CdHg2Zn2Se5 (R3m)

The starting structure is that of ZnSe (F-43m), with 2/5 of the Zn replaced by Hg and 1/5 of the Zn replaced by Cd in one ordered arrangement.

How was it computed?
HSE06: hybrid DFT (our DFT code), gave the structure
r2SCAN: meta-GGA DFT (our DFT code), relaxed for itself
PET-MAD-S 1.6: machine-learned potential, relaxed for itself

Computing times, on virtual CPUs of a shared AMD EPYC server
Method | k-points | One run
HSE06 (our DFT code) | 7×7×7 | 69 s on 16 CPUs
HSE06 (VASP) | 4×4×4 | not given
r2SCAN (our DFT code) | 7×7×7 | 1.7 min on 2 CPUs
r2SCAN+rVV10 (our DFT code) | 7×7×7 | 84 s on 1 CPU
HISS (our DFT code) | 4×4×4 | 78 s on 4 CPUs
PET-MAD-S 1.6 | n/a | under 1 s on 1 CPU
One run is the wall time to compute the 10-atom cell from scratch, at fixed geometry with those k-points, plus any analysis of its bands, orbitals and charges, which differs between methods. Semilocal runs correct the energies, forces and stresses of HSE06 (VASP) and HISS (our DFT code) for a coarse k-mesh, and a single run's time leaves them out.

Spin-orbit coupling is left out of the properties listed below, though the crystal holds Hg.

What does the calculation predict?
Method | Band gap (eV) | Formation energy (eV/atom) | Volume per atom (Å³) | Bulk modulus (GPa)
HSE06 | 0.76 | −0.602 | 26.79 | n/a
r2SCAN | 0.29 | −0.562 | 26.57 | n/a
PET-MAD-S 1.6 | n/a | −0.575 | 26.67 | 51

In HSE06 the gap is direct; the valence edge is mainly Se p; the conduction edge is mainly Se s and Hg s. The hybrid HISS in our DFT code disagrees on the band gap, giving 1.12 eV. Local-orbital PBEsol in the program SIESTA disagrees on the band gap, giving 0.00 eV.

What is known of its stability?
At 0 K, PBEsol in our DFT code finds no imaginary vibration at the zone centre.

Where are the atoms?
{"space_group": "R3m (No. 160, hexagonal axes)", "abc_angstrom": [4.222, 4.222, 52.049], "angles": [90, 90, 120], "sites": [["Zn", "3a", 0, 0, 0.1972], ["Zn", "3a", 0, 0, 0.8025], ["Se", "3a", 0, 0, 0.648], ["Se", "3a", 0, 0, 0.2445], ["Se", "3a", 0, 0, 0.8499], ["Se", "3a", 0, 0, 0.4552], ["Se", "3a", 0, 0, 0.0511], ["Cd", "3a", 0, 0, 0.0002], ["Hg", "3a", 0, 0, 0.5972], ["Hg", "3a", 0, 0, 0.4042]]}